Crystal record: SrTiPb2O6 (F-43m)

The starting structure is that of Sr2TiSnO6 (Fm-3m), with Sn replaced by Pb and half of the Sr replaced by Pb in one ordered arrangement.

Method
Structure relaxed by HSE06 in the program VASP. Also run on that structure: local-orbital PBEsol+U (SIESTA; U = 3.5 eV on Ti 3d). Relaxed separately: r2SCAN (VASP) and the machine-learned potential SevenNet-0.

Computing times, on virtual CPUs of a shared Intel Xeon server
Method | k-points | One run
HSE06 (VASP) | 3×3×3 | not given
r2SCAN (VASP) | 6×6×6 | not given
PBEsol+U (SIESTA) | 6×6×6 | 1.7 min on 4 CPUs
MS2 (GPAW) | 6×6×6 | not given
revPBE0 (VASP) | 3×3×3 | not given
SevenNet-0 | n/a | under 1 s on 1 CPU
One run is the wall time to compute the 10-atom cell from scratch, at fixed geometry with those k-points, plus any analysis of its bands, orbitals and charges, which differs between methods. Semilocal runs correct the energies, forces and stresses of HSE06 (VASP) for a coarse k-mesh, and a single run's time leaves them out.

A machine-learned potential finds that this structure, once disturbed, distorts and gains at least 49 meV per atom. Spin-orbit coupling is left out of the properties listed below, though the crystal holds Pb. The HSE06 k-mesh is coarse, which can put its gap about 0.05 eV off.

Properties
Property | HSE06 | r2SCAN | PBEsol+U | SevenNet-0
Band gap (eV) | 3.41 | 2.24 | 1.75 | n/a
Formation energy (eV/atom) | −2.024 | −2.215 | n/a | −1.993
Volume per atom (Å³) | 13.38 | 13.56 | n/a | 13.91
Harmonic-mean electron mass (m_e) | 0.362 | 0.365 | n/a | n/a

In HSE06 the gap is nearly direct; the valence edge is mainly O p.

Stability
At 0 K, SevenNet-0 finds it unstable, with imaginary vibration at the zone centre (down to 162i cm⁻¹).

Structure
The crystal is cubic, F-43m (No. 216), with a = 8.119 Å. Its sites are O 24f (0, 0, 0.261); Ti 4b (0, 0, 1/2); Sr 4d (1/4, 1/4, 3/4); Pb 4c (1/4, 1/4, 1/4), 4a (0, 0, 0). Ti has 6 O at 1.94 Å.